Relaxed structures: MgHfN2

Biaxial strain was applied to MgHfN2 in the (11-20) plane. Positive strain is tensile. Indices refer to the conventional cell of the ordered crystal (P3m1). The atoms and the rest of the lattice relaxed, so that the only stress is the imposed one.

MgHfN2 (P3m1), -0.5% biaxial strain in the (11-20) plane, relaxed in HSE06:
{"group": "Cm", "cell": {"a": 5.6, "b": 3.259, "c": 5.402, "beta": 90.0}, "sites": [["Hf", "2a", 0.3351, 0, 0.4517], ["Mg", "2a", 0.4993, 0.5, 0.0017], ["N", "2a", 0.1657, 0.5, 0.1959], ["N", "2a", 0.4999, 0.5, 0.6304]]}

MgHfN2 (P3m1), -0.5% biaxial strain in the (11-20) plane, relaxed in PBEsol:
{"group": "Cm", "cell": {"a": 5.58, "b": 3.247, "c": 5.403, "beta": 90.0}, "sites": [["Hf", "2a", 0.335, 0, 0.4513], ["Mg", "2a", 0.4995, 0.5, 0.0015], ["N", "2a", 0.1657, 0.5, 0.1968], ["N", "2a", 0.4998, 0.5, 0.6301]]}

MgHfN2 (P3m1), -0.5% biaxial strain in the (11-20) plane, relaxed in r2SCAN:
{"group": "Cm", "cell": {"a": 5.601, "b": 3.259, "c": 5.406, "beta": 90.0}, "sites": [["Hf", "2a", 0.3351, 0, 0.4519], ["Mg", "2a", 0.4993, 0.5, 0.0019], ["N", "2a", 0.1656, 0.5, 0.1954], ["N", "2a", 0.4999, 0.5, 0.6306]]}

MgHfN2 (P3m1), -1% biaxial strain in the (11-20) plane, relaxed in HSE06:
{"group": "Cm", "cell": {"a": 5.572, "b": 3.268, "c": 5.375, "beta": 90.0}, "sites": [["Hf", "2a", 0.3366, 0, 0.4518], ["Mg", "2a", 0.4988, 0.5, 0.0019], ["N", "2a", 0.1648, 0.5, 0.1954], ["N", "2a", 0.4998, 0.5, 0.6306]]}

MgHfN2 (P3m1), -1% biaxial strain in the (11-20) plane, relaxed in PBEsol:
{"group": "Cm", "cell": {"a": 5.552, "b": 3.257, "c": 5.376, "beta": 90.0}, "sites": [["Hf", "2a", 0.3365, 0, 0.4514], ["Mg", "2a", 0.4991, 0.5, 0.0017], ["N", "2a", 0.1649, 0.5, 0.1963], ["N", "2a", 0.4995, 0.5, 0.6303]]}

MgHfN2 (P3m1), -1% biaxial strain in the (11-20) plane, relaxed in r2SCAN:
{"group": "Cm", "cell": {"a": 5.572, "b": 3.269, "c": 5.379, "beta": 90.0}, "sites": [["Hf", "2a", 0.3368, 0, 0.452], ["Mg", "2a", 0.4988, 0.5, 0.0021], ["N", "2a", 0.1647, 0.5, 0.1949], ["N", "2a", 0.4998, 0.5, 0.6307]]}

MgHfN2 (P3m1), -1.5% biaxial strain in the (11-20) plane, relaxed in HSE06:
{"group": "Cm", "cell": {"a": 5.544, "b": 3.278, "c": 5.348, "beta": 90.0}, "sites": [["Hf", "2a", 0.338, 0, 0.452], ["Mg", "2a", 0.4984, 0.5, 0.0021], ["N", "2a", 0.164, 0.5, 0.1948], ["N", "2a", 0.4995, 0.5, 0.6308]]}

MgHfN2 (P3m1), -1.5% biaxial strain in the (11-20) plane, relaxed in PBEsol:
{"group": "Cm", "cell": {"a": 5.524, "b": 3.267, "c": 5.348, "beta": 90.0}, "sites": [["Hf", "2a", 0.3379, 0, 0.4516], ["Mg", "2a", 0.4988, 0.5, 0.0019], ["N", "2a", 0.1642, 0.5, 0.1957], ["N", "2a", 0.4991, 0.5, 0.6304]]}

MgHfN2 (P3m1), -1.5% biaxial strain in the (11-20) plane, relaxed in r2SCAN:
{"group": "Cm", "cell": {"a": 5.544, "b": 3.279, "c": 5.351, "beta": 90.0}, "sites": [["Hf", "2a", 0.3382, 0, 0.4522], ["Mg", "2a", 0.4984, 0.5, 0.0023], ["N", "2a", 0.1638, 0.5, 0.1943], ["N", "2a", 0.4995, 0.5, 0.6309]]}

MgHfN2 (P3m1), -1.5% biaxial strain in the (11-20) plane, other dimensions held, relaxed in HSE06:
{"group": "Cm", "cell": {"a": 5.544, "b": 3.249, "c": 5.348, "beta": 90.0}, "sites": [["Hf", "2a", 0.3362, 0, 0.4517], ["Mg", "2a", 0.4991, 0.5, 0.0018], ["N", "2a", 0.165, 0.5, 0.1947], ["N", "2a", 0.4997, 0.5, 0.6315]]}

MgHfN2 (P3m1), -1.5% biaxial strain in the (11-20) plane, other dimensions held, relaxed in PBEsol:
{"group": "Cm", "cell": {"a": 5.524, "b": 3.238, "c": 5.348, "beta": 90.0}, "sites": [["Hf", "2a", 0.3361, 0, 0.4513], ["Mg", "2a", 0.4993, 0.5, 0.0016], ["N", "2a", 0.1651, 0.5, 0.1956], ["N", "2a", 0.4994, 0.5, 0.6312]]}

MgHfN2 (P3m1), -1.5% biaxial strain in the (11-20) plane, other dimensions held, relaxed in r2SCAN:
{"group": "Cm", "cell": {"a": 5.544, "b": 3.25, "c": 5.351, "beta": 90.0}, "sites": [["Hf", "2a", 0.3363, 0, 0.4518], ["Mg", "2a", 0.4991, 0.5, 0.002], ["N", "2a", 0.1649, 0.5, 0.1942], ["N", "2a", 0.4996, 0.5, 0.6316]]}
